Relaxed structures: Ta2Nb2TiC5

Biaxial strain was applied to Ta2Nb2TiC5 in the (010) plane. Positive strain is tensile. Indices refer to the conventional cell of the ordered crystal (Cm). The atoms and the rest of the lattice relaxed, so that the only stress is the imposed one.

Ta2Nb2TiC5 (Cm), -2.4% biaxial strain in the (010) plane, relaxed in PBE (VASP):
{"group": "Cm", "cell": {"a": 10.202, "b": 3.196, "c": 7.534, "beta": 119.53}, "sites": [["C", "2a", 0.0966, 0.5, 0.897], ["C", "2a", 0.2011, 0, 0.3038], ["C", "2a", 0.3021, 0.5, 0.6976], ["C", "2a", 0.4014, 0, 0.1], ["C", "2a", 0.4987, 0.5, 0.5014], ["Nb", "2a", 0.1976, 0, 0.7988], ["Nb", "2a", 0.3011, 0.5, 0.2035], ["Ta", "2a", 0.1024, 0.5, 0.4028], ["Ta", "2a", 0.4986, 0.5, 0.9953], ["Ti", "2a", 0.4004, 0, 0.5998]]}

Ta2Nb2TiC5 (Cm), -1.2% biaxial strain in the (010) plane, relaxed in PBE (VASP):
{"group": "Cm", "cell": {"a": 10.328, "b": 3.172, "c": 7.626, "beta": 119.53}, "sites": [["C", "2a", 0.0012, 0, 0.4987], ["C", "2a", 0.0984, 0.5, 0.8998], ["C", "2a", 0.1979, 0, 0.3024], ["C", "2a", 0.2995, 0.5, 0.6969], ["C", "2a", 0.4031, 0, 0.1023], ["Nb", "2a", 0.1986, 0, 0.7958], ["Nb", "2a", 0.3028, 0.5, 0.2015], ["Ta", "2a", 0.002, 0, 0.0056], ["Ta", "2a", 0.3972, 0, 0.5966], ["Ti", "2a", 0.0994, 0.5, 0.4002]]}
